Relaxed structures: Zr3Al

Films of Zr3Al with (111) faces were cut to different thicknesses. Each has the bulk's composition, and bare surfaces. The in-plane lattice was held at the bulk's, and all atoms relaxed.

The (111) surface of Zr3Al (Pm-3m), 5.1 Å film, relaxed in PBE (Quantum ESPRESSO):
8
Lattice="6.1963 0 0 -3.0982 5.3662 0 0 0 15.5274" pbc="T T F"
Al 3.098 1.789 6.548
Zr 0 1.839 6.619
Zr -1.505 4.447 6.619
Zr 1.505 4.447 6.619
Zr 1.593 0.92 8.908
Zr 4.604 0.92 8.908
Zr 3.098 3.527 8.908
Al 0 3.577 8.979

The (111) surface of Zr3Al (Pm-3m), 7.6 Å film, relaxed in PBE (Quantum ESPRESSO):
12
Lattice="6.1963 0 0 -3.0982 5.3662 0 0 0 18.0549" pbc="T T F"
Al 3.098 1.789 6.52
Zr 0 1.846 6.583
Zr -1.5 4.443 6.583
Zr 1.5 4.443 6.583
Zr 1.549 0.894 9.027
Zr 4.647 0.894 9.027
Al 0 3.577 9.027
Zr 3.098 3.577 9.027
Al 0 0 11.535
Zr -1.5 2.712 11.472
Zr 1.5 2.712 11.472
Zr 0 5.309 11.472

The (111) surface of Zr3Al (Pm-3m), 10.1 Å film, relaxed in PBE (Quantum ESPRESSO):
16
Lattice="6.1963 0 0 -3.0982 5.3662 0 0 0 20.5823" pbc="T T F"
Al 3.098 1.789 6.516
Zr 0 1.845 6.583
Zr -1.5 4.444 6.583
Zr 1.5 4.444 6.583
Zr 1.539 0.889 9.015
Zr 4.657 0.889 9.015
Al 0 3.577 9.008
Zr 3.098 3.589 9.015
Al 0 0 11.574
Zr -1.539 2.689 11.567
Zr 1.539 2.689 11.567
Zr 0 5.355 11.567
Zr 0 1.733 14
Zr -1.598 4.5 14
Zr 1.598 4.5 14
Al 3.098 1.789 14.066
